Relaxed structures: Ni3Fe

In Ni3Fe, one Fe atom in 8 was replaced by Cr, Mn or Co. All runs used one cell of 32 atoms, in which the atoms and the lattice relaxed.

Cr substituting for Fe in Ni3Fe (Pm-3m), 1 in 8, spin-polarized, relaxed in PBE (VASP):
{"group": "Pm-3m", "cell": {"a": 7.091}, "sites": [["Cr", "1a", 0, 0, 0], ["Fe", "1b", 0.5, 0.5, 0.5], ["Fe", "3c", 0, 0.5, 0.5], ["Fe", "3d", 0, 0, 0.5], ["Ni", "12i", 0, 0.251, 0.251], ["Ni", "12j", 0.2503, 0.2503, 0.5]]}

Mn substituting for Fe in Ni3Fe (Pm-3m), 1 in 8, spin-polarized, relaxed in PBE (VASP):
{"group": "Pm-3m", "cell": {"a": 7.093}, "sites": [["Fe", "1b", 0.5, 0.5, 0.5], ["Fe", "3c", 0, 0.5, 0.5], ["Fe", "3d", 0, 0, 0.5], ["Mn", "1a", 0, 0, 0], ["Ni", "12i", 0, 0.2517, 0.2517], ["Ni", "12j", 0.2504, 0.2504, 0.5]]}

Co substituting for Fe in Ni3Fe (Pm-3m), 1 in 8, spin-polarized, relaxed in PBE (VASP):
{"group": "Pm-3m", "cell": {"a": 7.083}, "sites": [["Co", "1a", 0, 0, 0], ["Fe", "1b", 0.5, 0.5, 0.5], ["Fe", "3c", 0, 0.5, 0.5], ["Fe", "3d", 0, 0, 0.5], ["Ni", "12i", 0, 0.2493, 0.2493], ["Ni", "12j", 0.2501, 0.2501, 0.5]]}
